Relaxed structures: B2NP

In B2NP, every P atom was replaced by As or Sb. Each began in the structure of B2NP, and the atoms and the lattice relaxed within its symmetry.

B2NAs (P-4m2), relaxed in PBE (VASP):
{"group": "P-4m2", "cell": {"a": 2.998, "c": 4.306}, "sites": [["As", "1b", 0.5, 0.5, 0], ["B", "2g", 0, 0.5, 0.3039], ["N", "1d", 0, 0, 0.5]]}

B2NSb (P-4m2), unstable to distortion according to a learned potential, relaxed in PBE (VASP):
{"group": "P-4m2", "cell": {"a": 2.737, "c": 6.467}, "sites": [["B", "2g", 0, 0.5, 0.3743], ["N", "1d", 0, 0, 0.5], ["Sb", "1b", 0.5, 0.5, 0]]}

B2NAs (P-4m2), held on the lattice of B2NP, relaxed in PBE (VASP):
{"group": "P-4m2", "cell": {"a": 2.906, "c": 4.154}, "sites": [["As", "1b", 0.5, 0.5, 0], ["B", "2g", 0, 0.5, 0.3085], ["N", "1d", 0, 0, 0.5]]}
